Relaxed structures: PuIr2Si2

Films of PuIr2Si2 with (100) faces were cut to different thicknesses. Each has the bulk's composition, and bare surfaces. Indices refer to the conventional cell of the ordered crystal (P4/nmm). The in-plane lattice was held at the bulk's, and all atoms relaxed.

PuIr2Si2 (P4/nmm), spin-polarized, not the ground state, relaxed in PBEsol:
{"group": "P4/nmm", "origin": 2, "cell": {"a": 4.089, "c": 9.84}, "sites": [["Ir", "2a", 0.25, 0.75, 0], ["Ir", "2c", 0.25, 0.25, 0.6289], ["Pu", "2c", 0.25, 0.25, 0.2558], ["Si", "2b", 0.25, 0.75, 0.5], ["Si", "2c", 0.25, 0.25, 0.8695]]}

PuIr2Si2 (P4/nmm), spin-polarized, not the ground state, relaxed in r2SCAN:
{"group": "P4/nmm", "origin": 2, "cell": {"a": 4.131, "c": 9.87}, "sites": [["Ir", "2a", 0.25, 0.75, 0], ["Ir", "2c", 0.25, 0.25, 0.6271], ["Pu", "2c", 0.25, 0.25, 0.2529], ["Si", "2b", 0.25, 0.75, 0.5], ["Si", "2c", 0.25, 0.25, 0.8701]]}

The (100) surface of PuIr2Si2 (P4/nmm), 4.1 Å film, spin-polarized, not the ground state, relaxed in PBEsol:
10
Lattice="4.0888 0 0 0 9.8399 0 0 0 15.0446" pbc="T T F"
Si 0.003 8.723 6.291
Si 2.047 5.052 6.58
Ir 0.003 6.288 6.61
Ir 2.047 9.826 6.582
Pu 0.003 2.249 6.71
Pu 2.047 7.591 8.334
Ir 2.047 3.552 8.434
Ir 0.003 0.014 8.462
Si 0.003 4.788 8.465
Si 2.047 1.117 8.753

The (100) surface of PuIr2Si2 (P4/nmm), 6.1 Å film, spin-polarized, not the ground state, relaxed in PBEsol:
15
Lattice="4.0888 0 0 0 9.8399 0 0 0 17.0893" pbc="T T F"
Si 0.004 8.629 6.397
Si 2.048 4.977 6.504
Ir 0.004 6.19 6.528
Pu 0.004 2.384 6.569
Ir 2.048 9.766 6.641
Ir 0.004 0.058 8.545
Si 2.048 1.274 8.545
Ir 2.048 3.649 8.545
Si 0.004 4.961 8.545
Pu 2.048 7.39 8.545
Ir 2.048 9.766 10.448
Pu 0.004 2.384 10.52
Si 2.048 4.977 10.585
Ir 0.004 6.19 10.561
Si 0.004 8.629 10.692

The (100) surface of PuIr2Si2 (P4/nmm), 6.1 Å film, spin-polarized, not the ground state, relaxed in r2SCAN:
15
Lattice="4.1309 0 0 0 9.8711 0 0 0 17.0893" pbc="T T F"
Si 0.004 8.67 6.408
Pu 0.004 2.361 6.484
Si 2.069 4.995 6.499
Ir 0.004 6.197 6.5
Ir 2.069 9.791 6.638
Ir 0.004 0.097 8.545
Si 2.069 1.293 8.545
Ir 2.069 3.688 8.545
Si 0.004 4.994 8.545
Pu 2.069 7.383 8.545
Ir 2.069 9.791 10.451
Pu 0.004 2.361 10.606
Si 2.069 4.995 10.59
Ir 0.004 6.197 10.59
Si 0.004 8.67 10.681

The (100) surface of PuIr2Si2 (P4/nmm), 8.2 Å film, spin-polarized, not the ground state, relaxed in PBEsol:
20
Lattice="4.0888 0 0 0 9.8399 0 0 0 19.1339" pbc="T T F"
Si 2.049 4.998 6.419
Ir 0.005 6.248 6.444
Si 0.005 8.708 6.415
Pu 0.005 2.382 6.623
Ir 2.049 0.014 6.711
Pu 2.049 7.351 8.385
Ir 2.049 3.722 8.493
Si 0.005 4.999 8.493
Ir 0.005 0.079 8.591
Si 2.049 1.354 8.652
Si 0.005 8.486 10.481
Ir 2.049 9.761 10.543
Si 2.049 4.84 10.641
Ir 0.005 6.118 10.641
Pu 0.005 2.488 10.749
Ir 0.005 9.826 12.423
Pu 2.049 7.458 12.511
Si 2.049 1.132 12.719
Ir 2.049 3.592 12.69
Si 0.005 4.842 12.715

The (100) surface of PuIr2Si2 (P4/nmm), 8.2 Å film, spin-polarized, not the ground state, relaxed in r2SCAN:
20
Lattice="4.1309 0 0 0 9.8711 0 0 0 19.1339" pbc="T T F"
Si 2.07 5.017 6.421
Ir 0.005 6.253 6.425
Si 0.005 8.758 6.367
Pu 0.005 2.305 6.519
Ir 2.07 9.865 6.691
Pu 2.07 7.399 8.359
Ir 2.07 3.739 8.49
Si 0.005 4.997 8.489
Ir 0.005 0.087 8.584
Si 2.07 1.345 8.636
Si 0.005 8.526 10.498
Ir 2.07 9.784 10.55
Si 2.07 4.874 10.645
Ir 0.005 6.132 10.644
Pu 0.005 2.472 10.775
Ir 0.005 0.006 12.443
Pu 2.07 7.566 12.615
Ir 2.07 3.618 12.709
Si 0.005 4.854 12.713
Si 2.07 1.113 12.767
